Relaxed structures: As2PN5

The amount of Ge in As2PN5 was varied, by putting it in place of one As atom (4-fold site) in cells of 32 and 16 atoms. In each cell the atoms and the lattice relaxed.

As2PN5 (Cm), relaxed in r2SCAN (VASP):
{"group": "Cm", "cell": {"a": 14.256, "b": 2.751, "c": 4.565, "beta": 108.42}, "sites": [["As", "2a", 0.0025, 0, 0.6839], ["As", "2a", 0.3162, 0, 0.8734], ["N", "2a", 0.0009, 0.5, 0.4531], ["N", "2a", 0.1101, 0, 0.0293], ["N", "2a", 0.2177, 0, 0.4942], ["N", "2a", 0.2747, 0.5, 0.078], ["N", "2a", 0.396, 0.5, 0.82], ["P", "2a", 0.1818, 0.5, 0.2328]]}

As2PN5 (Cm), relaxed in LDA (CP2K):
{"group": "Cm", "cell": {"a": 14.044, "b": 2.742, "c": 4.481, "beta": 108.09}, "sites": [["As", "2a", 0.0032, 0, 0.6721], ["As", "2a", 0.3173, 0, 0.8813], ["N", "2a", 0.0024, 0.5, 0.4378], ["N", "2a", 0.1103, 0, 0.0252], ["N", "2a", 0.2143, 0, 0.503], ["N", "2a", 0.2775, 0.5, 0.0949], ["N", "2a", 0.3955, 0.5, 0.8104], ["P", "2a", 0.1796, 0.5, 0.2399]]}

Ge substituting for As (4-fold site) in As2PN5 (Cm), 12.5% Ge, relaxed in r2SCAN (VASP):
32
Lattice="0.0087 -5.5178 4.5895 -0.0105 -5.5176 -4.5892 6.7384 1.3806 -2.2804" pbc="T T T"
N 6.705 -5.551 -4.312
N 6.713 -2.727 -4.304
N 1.501 -5.517 -4.222
N 3.691 -6.902 -3.668
N 3.694 -4.139 -3.671
Ge 0.014 -5.517 -3.092
As 4.267 -8.288 -2.557
As 4.281 -5.522 -2.559
As 4.278 -2.75 -2.567
N 5.334 -9.653 -1.981
N 5.335 -6.902 -1.933
N 5.333 -4.135 -1.946
N 5.343 -1.376 -1.949
N 2.951 -5.518 -1.263
N 2.952 -2.751 -1.261
N 2.986 -0.001 -1.257
N 2.944 -8.281 -1.248
P 2.459 -9.671 -0.215
P 2.453 -6.901 -0.227
P 2.447 -4.132 -0.243
P 2.464 -1.365 -0.225
N 6.725 -5.501 0.215
N 1.49 -8.282 0.395
N 1.481 -5.523 0.359
N 1.48 -2.748 0.367
N 3.703 -6.893 0.907
N 3.663 -4.135 0.909
As 0.023 -5.519 1.442
As 0.02 -8.292 1.493
As 0.022 -2.743 1.481
As 4.292 -5.506 2.011
N 0.006 -4.151 2.487

Ge substituting for As (4-fold site) in As2PN5 (Cm), 12.5% Ge, relaxed in PBEsol (VASP):
32
Lattice="0.0083 -5.5374 4.5696 -0.0106 -5.536 -4.5678 6.7103 1.386 -2.2704" pbc="T T T"
N 6.676 -5.564 -4.237
N 1.494 -5.537 -4.187
N 6.684 -2.742 -4.23
N 3.7 -6.926 -3.694
N 3.704 -4.153 -3.698
Ge 0.015 -5.536 -3.045
As 4.26 -8.317 -2.568
As 4.274 -5.541 -2.572
As 4.273 -2.758 -2.583
N 5.317 -9.685 -1.954
N 5.31 -6.926 -1.905
N 5.307 -4.148 -1.916
N 5.319 -1.38 -1.922
N 2.902 -8.311 -1.276
N 2.907 -5.536 -1.292
N 2.911 -2.757 -1.291
N 2.945 0 -1.286
P 2.421 -4.146 -0.267
P 2.433 -9.704 -0.237
P 2.427 -6.924 -0.25
P 2.44 -1.37 -0.249
N 6.696 -5.521 0.278
N 1.49 -8.31 0.411
N 1.482 -5.542 0.378
N 1.48 -2.759 0.382
N 3.715 -6.916 0.857
N 3.676 -4.148 0.859
As 0.02 -8.322 1.524
As 0.023 -5.539 1.475
As 0.024 -2.752 1.511
As 4.287 -5.524 1.978
N 0.007 -4.164 2.539

Ge substituting for As (4-fold site) in As2PN5 (Cm), 12.5% Ge, relaxed in LDA (CP2K):
32
Lattice="0.0091 -5.5 4.4933 -0.007 -5.5007 -4.4941 6.6225 1.3737 -2.2348" pbc="T T T"
N 6.6 -5.526 -4.151
N 1.475 -5.502 -4.103
N 6.602 -2.733 -4.144
N 3.675 -6.882 -3.665
N 3.679 -4.128 -3.669
Ge 0.018 -5.501 -2.971
As 4.234 -2.742 -2.561
As 4.223 -8.266 -2.545
As 4.236 -5.507 -2.55
N 5.25 -9.625 -1.899
N 5.241 -6.883 -1.854
N 5.236 -4.124 -1.86
N 5.247 -1.373 -1.867
N 2.848 -8.258 -1.287
N 2.849 -5.502 -1.302
N 2.854 -2.74 -1.3
N 2.881 -0.001 -1.296
P 2.39 -9.641 -0.257
P 2.383 -6.88 -0.268
P 2.376 -4.119 -0.285
P 2.393 -1.362 -0.266
N 6.613 -5.489 0.301
N 1.474 -8.255 0.416
N 1.465 -5.505 0.388
N 1.463 -2.743 0.388
N 3.69 -6.871 0.81
N 3.653 -4.122 0.812
As 0.024 -8.268 1.528
As 0.026 -5.502 1.483
As 0.025 -2.734 1.518
As 4.246 -5.488 1.927
N 0.008 -4.136 2.528

Ge substituting for As (4-fold site) in As2PN5 (Cm), 25% Ge, relaxed in r2SCAN (VASP):
16
Lattice="0.3096 -2.7882 4.5774 -0.3087 -2.7918 -4.5798 6.8104 -1.395 2.7428" pbc="T T T"
N 5.184 -4.182 -1.72
N 2.968 -2.789 -1.005
Ge 6.429 -4.186 -0.387
P 2.544 -4.198 0.023
P 2.534 -1.383 0.018
N 1.567 -5.575 0.612
N 6.214 -5.596 0.674
N 1.534 -2.795 0.675
N 6.203 -2.776 0.678
N 3.753 -4.187 1.171
N 3.727 -1.393 1.166
As 4.547 -5.588 2.125
As 4.594 -2.782 2.082
N 5.531 -4.189 2.861
N 3.342 -2.791 3.553
As 6.721 -4.182 4.22

Ge substituting for As (4-fold site) in As2PN5 (Cm), 25% Ge, relaxed in PBEsol (VASP):
16
Lattice="0.333 -2.7997 4.5911 -0.3329 -2.8019 -4.5925 6.8377 -1.4 2.7844" pbc="T T T"
N 5.194 -4.198 -1.705
N 2.982 -2.8 -0.988
Ge 6.424 -4.202 -0.359
P 2.55 -4.214 0.038
P 2.54 -1.388 0.033
N 1.573 -5.598 0.64
N 6.206 -5.613 0.716
N 1.547 -2.804 0.698
N 6.206 -2.79 0.718
N 3.76 -4.202 1.194
N 3.739 -1.4 1.188
As 4.582 -5.61 2.133
As 4.617 -2.792 2.102
N 5.566 -4.205 2.882
N 3.376 -2.802 3.586
As 6.74 -4.198 4.262

Ge substituting for As (4-fold site) in As2PN5 (Cm), 25% Ge, relaxed in LDA (CP2K):
16
Lattice="0.2999 -2.7787 4.5316 -0.3008 -2.7796 -4.5322 6.7427 -1.3883 2.7066" pbc="T T T"
N 5.137 -4.166 -1.681
N 2.919 -2.777 -1.023
Ge 6.368 -4.168 -0.369
P 2.496 -4.18 -0.001
P 2.488 -1.377 -0.007
N 1.542 -5.555 0.626
N 6.175 -5.565 0.687
N 1.523 -2.782 0.674
N 6.174 -2.771 0.689
N 3.727 -4.17 1.126
N 3.709 -1.387 1.117
As 4.517 -5.567 2.081
As 4.548 -2.769 2.054
N 5.472 -4.171 2.845
N 3.27 -2.779 3.491
As 6.653 -4.166 4.196
